Relaxed structures: Nb2CN

Biaxial strain was applied to Nb2CN in the (10-10) plane. Positive strain is tensile. The atoms and the rest of the lattice relaxed, so that the only stress is the imposed one.

Nb2CN (P-3m1), relaxed in r2SCAN (VASP):
{"group": "P-3m1", "cell": {"a": 3.036, "c": 16.435}, "sites": [["C", "1a", 0, 0, 0], ["C", "2c", 0, 0, 0.1679], ["N", "1b", 0, 0, 0.5], ["N", "2c", 0, 0, 0.3345], ["Nb", "2d", "1/3", "2/3", 0.0829], ["Nb", "2d", "1/3", "2/3", 0.4157], ["Nb", "2d", "1/3", "2/3", 0.7542]]}

Nb2CN (P-3m1), -0.75% biaxial strain in the (10-10) plane, relaxed in r2SCAN (VASP):
{"group": "C2/m", "cell": {"a": 5.283, "b": 3.013, "c": 16.311, "beta": 90.05}, "sites": [["C", "2a", 0, 0, 0], ["C", "4i", 0.001, 0, 0.8321], ["N", "2c", 0, 0, 0.5], ["N", "4i", 0.0002, 0, 0.6655], ["Nb", "4i", 0.1666, 0.5, 0.2459], ["Nb", "4i", 0.1673, 0.5, 0.5843], ["Nb", "4i", 0.1682, 0.5, 0.9171]]}

Nb2CN (P-3m1), -0.75% biaxial strain in the (10-10) plane, relaxed in PBEsol (VASP):
{"group": "C2/m", "cell": {"a": 5.256, "b": 2.997, "c": 16.136, "beta": 90.02}, "sites": [["C", "2a", 0, 0, 0], ["C", "4i", 0.0007, 0, 0.8319], ["N", "2c", 0, 0, 0.5], ["N", "4i", 0.0001, 0, 0.6651], ["Nb", "4i", 0.1671, 0.5, 0.2468], ["Nb", "4i", 0.1673, 0.5, 0.5841], ["Nb", "4i", 0.1682, 0.5, 0.917]]}

Nb2CN (P-3m1), +0.75% biaxial strain in the (10-10) plane, relaxed in r2SCAN (VASP):
{"group": "C2/m", "cell": {"a": 5.234, "b": 3.059, "c": 16.558, "beta": 90.06}, "sites": [["C", "2a", 0, 0, 0], ["C", "4i", 0.0012, 0, 0.8321], ["N", "2c", 0, 0, 0.5], ["N", "4i", 0.0001, 0, 0.6655], ["Nb", "4i", 0.1651, 0.5, 0.0829], ["Nb", "4i", 0.1662, 0.5, 0.4157], ["Nb", "4i", 0.1671, 0.5, 0.7544]]}

Nb2CN (P-3m1), +0.75% biaxial strain in the (10-10) plane, relaxed in PBEsol (VASP):
{"group": "C2/m", "cell": {"a": 5.204, "b": 3.042, "c": 16.38, "beta": 90.02}, "sites": [["C", "2a", 0, 0, 0], ["C", "4i", 0.0008, 0, 0.8319], ["N", "2c", 0, 0, 0.5], ["N", "4i", 0, 0, 0.3349], ["Nb", "4i", 0.1652, 0.5, 0.0831], ["Nb", "4i", 0.1663, 0.5, 0.4159], ["Nb", "4i", 0.1665, 0.5, 0.7535]]}

Nb2CN (P-3m1), +1.5% biaxial strain in the (10-10) plane, relaxed in r2SCAN (VASP):
{"group": "C2/m", "cell": {"a": 5.21, "b": 3.081, "c": 16.681, "beta": 90.08}, "sites": [["C", "2a", 0, 0, 0], ["C", "4i", 0.0021, 0, 0.8321], ["N", "2c", 0, 0, 0.5], ["N", "4i", 0.0001, 0, 0.3345], ["Nb", "4i", 0.1641, 0.5, 0.0829], ["Nb", "4i", 0.1661, 0.5, 0.4157], ["Nb", "4i", 0.1674, 0.5, 0.7545]]}

Nb2CN (P-3m1), +1.5% biaxial strain in the (10-10) plane, relaxed in PBEsol (VASP):
{"group": "C2/m", "cell": {"a": 5.179, "b": 3.064, "c": 16.502, "beta": 90.04}, "sites": [["C", "2a", 0, 0, 0], ["C", "4i", 0.0016, 0, 0.8319], ["N", "2c", 0, 0, 0.5], ["N", "4i", 0.0002, 0, 0.3349], ["Nb", "4i", 0.1639, 0.5, 0.0831], ["Nb", "4i", 0.1661, 0.5, 0.416], ["Nb", "4i", 0.1664, 0.5, 0.7536]]}

Nb2CN (P-3m1), +1.5% biaxial strain in the (10-10) plane, other dimensions held, relaxed in r2SCAN (VASP):
{"group": "C2/m", "cell": {"a": 5.258, "b": 3.081, "c": 16.681, "beta": 90.0}, "sites": [["C", "2a", 0, 0, 0], ["C", "4i", 0.0013, 0, 0.8321], ["N", "2c", 0, 0, 0.5], ["N", "4i", 0.0003, 0, 0.3345], ["Nb", "4i", 0.1651, 0.5, 0.0829], ["Nb", "4i", 0.1665, 0.5, 0.4157], ["Nb", "4i", 0.1672, 0.5, 0.7546]]}

Nb2CN (P-3m1), +1.5% biaxial strain in the (10-10) plane, other dimensions held, relaxed in PBEsol (VASP):
{"group": "C2/m", "cell": {"a": 5.229, "b": 3.064, "c": 16.502, "beta": 90.0}, "sites": [["C", "2a", 0, 0, 0], ["C", "4i", 0.001, 0, 0.8319], ["N", "2c", 0, 0, 0.5], ["N", "4i", 0.0002, 0, 0.3349], ["Nb", "4i", 0.1651, 0.5, 0.083], ["Nb", "4i", 0.1665, 0.5, 0.4159], ["Nb", "4i", 0.1666, 0.5, 0.7537]]}
